Relaxed structures: CuInO2

Films of CuInO2 with (11-20) faces were cut to different thicknesses. Each has the bulk's composition, and bare surfaces. Indices refer to the conventional cell of the ordered crystal (R3m). The in-plane lattice was held at the bulk's, and all atoms relaxed.

The (11-20) surface of CuInO2 (R3m), 3.4 Å film, relaxed in PBEsol:
8
Lattice="5.6514 0 0 -2.0768 5.5586 0 0 0 14.713" pbc="T T F"
O -1.187 4.571 6.287
O 2.998 2.064 6.685
In 2.552 0.103 6.9
Cu -0.934 2.989 7.204
Cu 0.104 0.21 7.509
In 1.514 2.882 7.813
O 1.96 4.844 8.028
O -0.148 1.792 8.426

The (11-20) surface of CuInO2 (R3m), 5.1 Å film, relaxed in PBEsol:
12
Lattice="5.6514 0 0 -2.0768 5.5586 0 0 0 16.426" pbc="T T F"
O -1.306 4.85 6.412
In 2.698 0.004 6.498
O 2.935 2.025 6.585
Cu -1 3.092 6.975
O -0.109 1.874 8.213
In 1.822 2.711 8.213
O 1.71 4.816 8.213
Cu -1.865 5.399 8.213
Cu -1 3.092 9.451
O 2.935 2.025 9.841
In 2.698 0.004 9.928
O -1.306 4.85 10.014

The (11-20) surface of CuInO2 (R3m), 6.9 Å film, relaxed in PBEsol:
16
Lattice="5.6514 0 0 -2.0768 5.5586 0 0 0 18.139" pbc="T T F"
In 1.02 5.467 6.436
O 2.853 1.966 6.486
Cu 4.159 3.225 6.821
O -0.912 4.928 6.918
O -0.281 1.998 8.118
In 1.704 2.608 8.108
O 1.75 4.711 8.334
Cu 0.141 0.109 8.367
O 2.788 1.932 9.805
Cu -0.898 2.889 9.772
O -1.32 4.777 10.021
In 0.665 5.388 10.031
O 0.127 2.149 11.221
Cu 5.197 0.446 11.318
In 2.059 2.688 11.703
O 1.815 4.745 11.653
